Relaxed structures: Sb2Se2Te

In Sb2Se2Te, every Sb atom was replaced by Sc or Ga. Each began in the structure of Sb2Se2Te, and the atoms and the lattice relaxed within its symmetry.

Ga2Se2Te (R3m), unstable to distortion according to a learned potential, relaxed in rev-vdW-DF2 (VASP):
{"group": "R3m", "cell": {"a": 3.783, "c": 28.732}, "sites": [["Ga", "3a", 0, 0, 0.3955], ["Ga", "3a", 0, 0, 0.6086], ["Se", "3a", 0, 0, 0.0058], ["Se", "3a", 0, 0, 0.232], ["Te", "3a", 0, 0, 0.7873]]}

Ga2Se2Te (R3m), held on the lattice of Sb2Se2Te, relaxed in rev-vdW-DF2 (VASP):
{"group": "R3m", "cell": {"a": 4.144, "c": 29.084}, "sites": [["Ga", "3a", 0, 0, 0.3981], ["Ga", "3a", 0, 0, 0.6109], ["Se", "3a", 0, 0, 0.0034], ["Se", "3a", 0, 0, 0.2383], ["Te", "3a", 0, 0, 0.7784]]}
